Computed properties of B5P2As2Sb (Imm2)

The starting structure is that of BAs (F-43m), with 2/5 of the As replaced by P and 1/5 of the As replaced by Sb in one ordered arrangement.

Structure relaxed by r2SCAN in the program VASP. Also run on that structure: the hybrid HSE06 (VASP). Relaxed separately: PBEsol (VASP).

Computing times, on virtual CPUs of a shared Intel Xeon server
Method | k-points | One run
r2SCAN (VASP) | 7×7×7 | 3.7 min on 1 CPU
PBEsol (VASP) | 7×7×7 | 1.9 min on 1 CPU
SCAN (VASP) | 7×7×7 | 2.4 min on 2 CPUs
HSE06 (VASP) | 4×4×4 | 3 min on 8 CPUs
One run is the wall time to compute the 10-atom cell from scratch, at fixed geometry with those k-points, plus any analysis of its bands, orbitals and charges, which differs between methods.

The formation energy's elemental references include orthorhombic P.

Method | Band gap (eV) | Formation energy (eV/atom) | Volume per atom (Å³) | Bulk modulus (GPa)
r2SCAN | 0.57 | −0.094 | 13.66 | n/a
HSE06 | 1.13 | n/a | n/a | n/a
PBEsol | 0.31 | −0.036 | 13.55 | 142

In r2SCAN the gap is direct; the conduction edge is mainly B s and P p.

At 0 K, r2SCAN finds no imaginary vibration at the zone centre.

The crystal is orthorhombic (Imm2). Its primitive cell in JSON:
{"lattice_angstrom": [[0.0, -3.3758, 0.0], [-3.3739, 0.0, 0.0], [1.687, -1.6879, -11.9967]], "species": ["B", "B", "B", "B", "B", "P", "P", "As", "As", "Sb"], "fractional": [[0.6449, 0.8551, 0.7101], [0.2453, 0.2547, 0.5094], [0.8443, 0.6557, 0.3114], [0.4624, 0.0376, 0.0752], [0.0532, 0.4468, 0.8937], [0.0068, 0.9932, 0.9864], [0.5994, 0.4006, 0.8013], [0.1955, 0.8045, 0.6091], [0.7953, 0.2047, 0.4094], [0.403, 0.597, 0.1941]]}